Relaxed structures: Cu

In pure Cu, one Cu atom in 27 was replaced by In, Sn or Sb. All runs used one cell of 27 atoms, in which the atoms and the lattice relaxed.

In substituting for Cu in Cu (Fm-3m), 1 in 27, relaxed in r2SCAN:
{"group": "Fm-3m", "cell": {"a": 10.841}, "sites": [["Cu", "24e", 0, 0, 0.3337], ["Cu", "32f", 0.1667, 0.1667, 0.3333], ["Cu", "48h", 0, 0.1705, 0.1705], ["In", "4a", 0, 0, 0]]}

In substituting for Cu in Cu (Fm-3m), 1 in 27, relaxed in PBEsol:
{"group": "Fm-3m", "cell": {"a": 10.8}, "sites": [["Cu", "24e", 0, 0, 0.3337], ["Cu", "32f", 0.1667, 0.1667, 0.3333], ["Cu", "48h", 0, 0.1704, 0.1704], ["In", "4a", 0, 0, 0]]}

Sn substituting for Cu in Cu (Fm-3m), 1 in 27, relaxed in r2SCAN:
{"group": "Fm-3m", "cell": {"a": 10.851}, "sites": [["Cu", "24e", 0, 0, 0.3345], ["Cu", "32f", 0.1666, 0.1666, 0.3334], ["Cu", "48h", 0, 0.1707, 0.1707], ["Sn", "4a", 0, 0, 0]]}

Sn substituting for Cu in Cu (Fm-3m), 1 in 27, relaxed in PBEsol:
{"group": "Fm-3m", "cell": {"a": 10.809}, "sites": [["Cu", "24e", 0, 0, 0.3344], ["Cu", "32f", 0.1666, 0.1666, 0.3334], ["Cu", "48h", 0, 0.1706, 0.1706], ["Sn", "4a", 0, 0, 0]]}

Sb substituting for Cu in Cu (Fm-3m), 1 in 27, relaxed in r2SCAN:
{"group": "Fm-3m", "cell": {"a": 10.864}, "sites": [["Cu", "24e", 0, 0, 0.3351], ["Cu", "32f", 0.1666, 0.1666, 0.3334], ["Cu", "48h", 0, 0.171, 0.171], ["Sb", "4a", 0, 0, 0]]}

Sb substituting for Cu in Cu (Fm-3m), 1 in 27, relaxed in PBEsol:
{"group": "Fm-3m", "cell": {"a": 10.821}, "sites": [["Cu", "24e", 0, 0, 0.3349], ["Cu", "32f", 0.1666, 0.1666, 0.3334], ["Cu", "48h", 0, 0.1708, 0.1708], ["Sb", "4a", 0, 0, 0]]}
